Relaxed structures: NbAl3

The amount of Mn in NbAl3 was varied, by putting it in place of one Nb atom in cells of 36 and 20 atoms. In each cell the atoms and the lattice relaxed.

Mn substituting for Nb in NbAl3 (I4/mmm), 11.1% Mn, spin-polarized, relaxed in PBEsol:
{"group": "I4/mmm", "cell": {"a": 11.455, "c": 8.503}, "sites": [["Al", "2b", 0, 0, 0.5], ["Al", "4d", 0, 0.5, 0.25], ["Al", "8h", 0.1626, 0.1626, 0], ["Al", "8j", 0, 0.3329, 0.5], ["Al", "16k", 0.1667, 0.3333, 0.25], ["Al", "16n", 0, 0.1662, 0.2476], ["Mn", "2a", 0, 0, 0], ["Nb", "8h", 0.1663, 0.1663, 0.5], ["Nb", "8i", 0, 0.3348, 0]]}

Mn substituting for Nb in NbAl3 (I4/mmm), 20% Mn, spin-polarized, relaxed in PBEsol:
{"group": "I4/m", "cell": {"a": 8.529, "c": 8.449}, "sites": [["Al", "2b", 0, 0, 0.5], ["Al", "4d", 0, 0.5, 0.25], ["Al", "8h", 0.0962, 0.7084, 0], ["Al", "16i", 0.1002, 0.1991, 0.2481], ["Mn", "2a", 0, 0, 0], ["Nb", "8h", 0.0969, 0.7028, 0.5]]}
